Computed properties of Ru3CuAl8 (Immm)

The starting structure is that of RuAl2 (I4/mmm), with 1/4 of the Ru replaced by Cu in one ordered arrangement.

Method
We optimised the atoms and lattice with plane-wave r2SCAN in our DFT code, keeping the symmetry. We then ran the hybrid HSE06 (our DFT code) on the result. For comparison we relaxed it with PBEsol (our DFT code) and the machine-learned potential MACE-MPA-0.

Computing times, on virtual CPUs of a shared AMD EPYC server
Method | k-points | One run
r2SCAN (our DFT code) | 7×7×7 | 71 s on 1 CPU
r2SCAN (VASP) | 7×7×7 | not given
PBEsol (our DFT code) | 7×7×7 | 39 s on 1 CPU
r2SCAN+SOC (our DFT code) | 7×7×7 | 83 s on 2 CPUs
HSE06 (our DFT code) | 7×7×7 | 35 s on 8 CPUs
HISS (our DFT code) | 7×7×7 | 40 s on 8 CPUs
MACE-MPA-0 | n/a | under 1 s on 1 CPU
One run is the wall time to compute the 12-atom cell from scratch, at fixed geometry with those k-points, plus any analysis of its bands, orbitals and charges, which differs between methods.

HSE06 tends to make a metal's bands too wide and its moments too large, so a GGA is often nearer to measurement. The density of states is a broadened average over interpolated bands, and can be 20% or more from the value at the Fermi level itself.

Structure
{"space_group": "Immm (No. 71)", "abc_angstrom": [4.442, 8.355, 8.928], "angles": [90, 90, 90], "sites": [["Al", "4g", 0, 0.3426, 0], ["Al", "4h", 0.5, 0.1565, 0], ["Al", "8l", 0, 0.1604, 0.2479], ["Cu", "2c", 0, 0, 0.5], ["Ru", "2a", 0, 0, 0], ["Ru", "4j", 0.5, 0, 0.2454]]}

Stability
At 0 K, PBEsol finds no imaginary vibration at the zone centre, though MACE-MPA-0 finds it unstable, with imaginary vibration at the zone centre (down to 41i cm⁻¹).

Properties
Property | Method and value
Formation energy (eV/atom) | r2SCAN gives −0.575, PBEsol gives −0.512, MACE-MPA-0 gives −0.514
Volume per atom (Å³) | r2SCAN gives 13.81, PBEsol gives 13.79, MACE-MPA-0 gives 13.92
Bulk modulus (GPa) | PBEsol gives 160
Density of states within 0.4 eV of E_F (states/eV per atom) | r2SCAN gives 0.23, HSE06 gives 0.17, PBEsol gives 0.25
Shear modulus (GPa) | PBEsol gives 81
Debye temperature from elasticity (K) | PBEsol gives 516

It has no band gap in r2SCAN. It has none in HSE06 or HISS either.